Relaxed structures: TiGeSi

The amount of Al in TiGeSi was varied, by putting it in place of one Ge atom in cells of 27 and 15 atoms. In each cell the atoms and the lattice relaxed.

TiGeSi (Imm2), relaxed in r2SCAN (VASP):
{"group": "Imm2", "cell": {"a": 3.026, "b": 3.475, "c": 8.552}, "sites": [["Ge", "2a", 0, 0, 0.6675], ["Si", "2a", 0, 0, 0.3358], ["Ti", "2a", 0, 0, 0.9967]]}

TiGeSi (Imm2), relaxed in rev-vdW-DF2 (CP2K):
{"group": "Imm2", "cell": {"a": 3.061, "b": 3.516, "c": 8.676}, "sites": [["Ge", "2a", 0, 0, 0.6656], ["Si", "2a", 0, 0, 0.3394], ["Ti", "2a", 0, 0, 0.995]]}

Al substituting for Ge in TiGeSi (Imm2), 11.1% Al, relaxed in r2SCAN (VASP):
{"group": "Imm2", "cell": {"a": 9.079, "b": 10.405, "c": 8.587}, "sites": [["Al", "2b", 0, 0.5, 0.0016], ["Ge", "4c", 0.1683, 0, 0.4976], ["Ge", "4d", 0, 0.1641, 0.0082], ["Ge", "8e", 0.1585, 0.3342, 0.4916], ["Si", "2b", 0, 0.5, 0.3041], ["Si", "4c", 0.1622, 0, 0.8355], ["Si", "4d", 0, 0.1611, 0.3268], ["Si", "8e", 0.1538, 0.3335, 0.8397], ["Ti", "2b", 0, 0.5, 0.6672], ["Ti", "4c", 0.1775, 0, 0.1703], ["Ti", "4d", 0, 0.1648, 0.6689], ["Ti", "8e", 0.1769, 0.3274, 0.1718]]}

Al substituting for Ge in TiGeSi (Imm2), 11.1% Al, relaxed in PBE (GPAW):
{"group": "Imm2", "cell": {"a": 9.135, "b": 10.466, "c": 8.652}, "sites": [["Al", "2b", 0, 0.5, 0.001], ["Ge", "4c", 0.1677, 0, 0.4988], ["Ge", "4d", 0, 0.1641, 0.0082], ["Ge", "8e", 0.1589, 0.3345, 0.4928], ["Si", "2b", 0, 0.5, 0.303], ["Si", "4c", 0.1624, 0, 0.8335], ["Si", "4d", 0, 0.1613, 0.3257], ["Si", "8e", 0.155, 0.3338, 0.8383], ["Ti", "2b", 0, 0.5, 0.6684], ["Ti", "4c", 0.1771, 0, 0.1709], ["Ti", "4d", 0, 0.1653, 0.6698], ["Ti", "8e", 0.1765, 0.3276, 0.1723]]}

Al substituting for Ge in TiGeSi (Imm2), 11.1% Al, relaxed in rev-vdW-DF2 (CP2K):
{"group": "Imm2", "cell": {"a": 9.184, "b": 10.519, "c": 8.704}, "sites": [["Al", "2b", 0, 0.5, 0.9997], ["Ge", "4c", 0.166, 0, 0.4994], ["Ge", "4d", 0, 0.1641, 0.0112], ["Ge", "8e", 0.1576, 0.335, 0.4938], ["Si", "2b", 0, 0.5, 0.2928], ["Si", "4c", 0.1611, 0, 0.8325], ["Si", "4d", 0, 0.1616, 0.3211], ["Si", "8e", 0.154, 0.3341, 0.8382], ["Ti", "2b", 0, 0.5, 0.6715], ["Ti", "4c", 0.1784, 0, 0.172], ["Ti", "4d", 0, 0.1656, 0.6714], ["Ti", "8e", 0.1782, 0.3279, 0.1732]]}

Al substituting for Ge in TiGeSi (Imm2), 20% Al, relaxed in r2SCAN (VASP):
15
Lattice="-4.5025 -1.74 -4.301 -4.5025 -1.74 4.301 -1.5063 5.2338 -4.301" pbc="T T T"
Ge -6.046 3.477 -5.752
Ti -7.583 1.731 -4.26
Ti -10.437 1.773 -4.26
Ti -4.462 1.807 -4.249
Si -6.006 0.005 -3.022
Si -9.066 -0.02 -2.852
Si -2.945 0.031 -2.852
Si -2.918 3.504 -2.847
Ge -7.538 -1.71 -1.456
Ge -4.474 1.72 -1.456
Al -1.503 1.746 -1.452
Ge -7.471 1.768 -1.451
Ti -6.006 0.005 -0.004
Ti -3.047 -0.056 0.052
Si -4.59 -1.754 1.454

Al substituting for Ge in TiGeSi (Imm2), 20% Al, relaxed in PBE (GPAW):
15
Lattice="-4.531 -1.7504 -4.3335 -4.531 -1.7504 4.3335 -1.5161 5.2658 -4.3335" pbc="T T T"
Ti -7.627 1.743 -4.287
Ti -10.507 1.784 -4.287
Ti -4.495 1.812 -4.278
Si -6.044 0.006 -3.054
Si -9.117 -0.02 -2.885
Si -2.97 0.032 -2.885
Si -2.947 3.526 -2.883
Ge -4.565 -1.764 -1.452
Ge -7.579 -1.722 -1.458
Ge -4.509 1.734 -1.458
Ge -7.523 1.775 -1.452
Al -1.513 1.756 -1.467
Ti -6.044 0.006 0.004
Ti -3.062 -0.05 0.056
Si -4.609 -1.764 1.451

Al substituting for Ge in TiGeSi (Imm2), 20% Al, relaxed in rev-vdW-DF2 (CP2K):
15
Lattice="-4.5501 -1.7575 -4.3569 -4.5501 -1.7575 4.3569 -1.5247 5.293 -4.3569" pbc="T T T"
Ti -7.671 1.75 -4.302
Ti -10.544 1.802 -4.302
Ti -4.514 1.826 -4.293
Si -6.07 0.008 -3.156
Si -9.166 -0.023 -2.9
Si -2.975 0.039 -2.9
Si -2.952 3.54 -2.908
Ge -7.604 -1.721 -1.457
Ge -4.536 1.738 -1.457
Al -1.52 1.766 -1.474
Ge -4.593 -1.765 -1.444
Ge -7.547 1.781 -1.444
Ti -6.07 0.008 0.027
Ti -3.076 -0.052 0.064
Si -4.638 -1.766 1.449
